Relaxed structures: Ag4BrCl3

In Ag4BrCl3, every Ag atom was replaced by Li, Na or Au. Each began in the structure of Ag4BrCl3, and the atoms and the lattice relaxed within its symmetry.

Ag4BrCl3 (Amm2), relaxed in mBEEF (VASP):
{"group": "Amm2", "cell": {"a": 4.445, "b": 10.351, "c": 10.592}, "sites": [["Ag", "2b", 0.5, 0, 0.3265], ["Ag", "2b", 0.5, 0, 0.6834], ["Ag", "4d", 0, 0.1854, 0.9939], ["Br", "2a", 0, 0, 0.1857], ["Cl", "2a", 0, 0, 0.811], ["Cl", "4e", 0.5, 0.1863, 0.5029]]}

Na4BrCl3 (Amm2), held on the lattice of Ag4BrCl3, relaxed in PBEsol (our DFT code):
{"group": "Amm2", "cell": {"a": 4.308, "b": 9.926, "c": 10.295}, "sites": [["Br", "2a", 0, 0, 0.187], ["Cl", "2a", 0, 0, 0.8076], ["Cl", "4e", 0.5, 0.189, 0.5077], ["Na", "2b", 0.5, 0, 0.3367], ["Na", "2b", 0.5, 0, 0.6791], ["Na", "4d", 0, 0.1802, 0.9871]]}
